Computed properties of Ga4AlB3N4As4 (P3m1)

This crystal was built from GaAlNP (P3m1; itself made from GaN by substitution) by replacing P by As, then replacing 75% of the Al by B in an ordered pattern.

The geometry is from PBEsol (Quantum ESPRESSO, 50 Ry cutoff) under symmetry constraints. Values from the machine-learned potential PET-OMat-S follow a separate relaxation.

Computing times, on virtual CPUs of a shared server
Method | k-points | One run
PBEsol (Quantum ESPRESSO) | 5×5×5 | 1.9 min on 6 CPUs
r2SCAN+rVV10 (VASP) | 5×5×5 | not given
PET-OMat-S | n/a | under 1 s on 1 CPU
One run is the wall time to compute the 16-atom cell from scratch, at fixed geometry with those k-points, plus any analysis of its bands, orbitals and charges, which differs between methods.

The density of states is a broadened average over interpolated bands, and can be 20% or more from the value at the Fermi level itself.

The crystal is trigonal (P3m1). Its primitive cell in extended XYZ format, in Å:
16
Lattice="0 0 -5.5704 0 -6.7327 0 -5.8307 -3.3663 0" pbc="T T T"
N -5.83 -10.098 -0.936
N -2.917 -8.416 -0.936
N -5.83 -6.734 -0.936
N -2.915 -5.049 -0.615
B -0.003 -0.004 -2.504
B -2.91 -1.683 -2.504
B -0.003 -3.362 -2.504
Al -2.915 -5.049 -2.466
As -4.859 -8.416 -3.337
As -1.866 -6.867 -3.383
As -5.014 -5.049 -3.383
As -1.866 -3.232 -3.383
Ga -4.859 -8.416 -0.266
Ga -1.924 -6.767 -0.234
Ga -4.899 -5.049 -0.234
Ga -1.924 -3.332 -0.234

Formation energy (eV/atom): PBEsol gives −0.230, PET-OMat-S gives −0.201
Volume per atom (Å³): PBEsol gives 13.67, PET-OMat-S gives 14.13
Bulk modulus (GPa): PET-OMat-S gives 117
Density of states within 0.4 eV of E_F (states/eV per atom): PBEsol gives 0.07

It has no band gap in PBEsol.

At 0 K, PET-OMat-S finds no imaginary vibration at the zone centre. Its PBEsol energy of mixing from GaAlNAs and GaBNAs in the P3m1 structure is +46 meV/atom.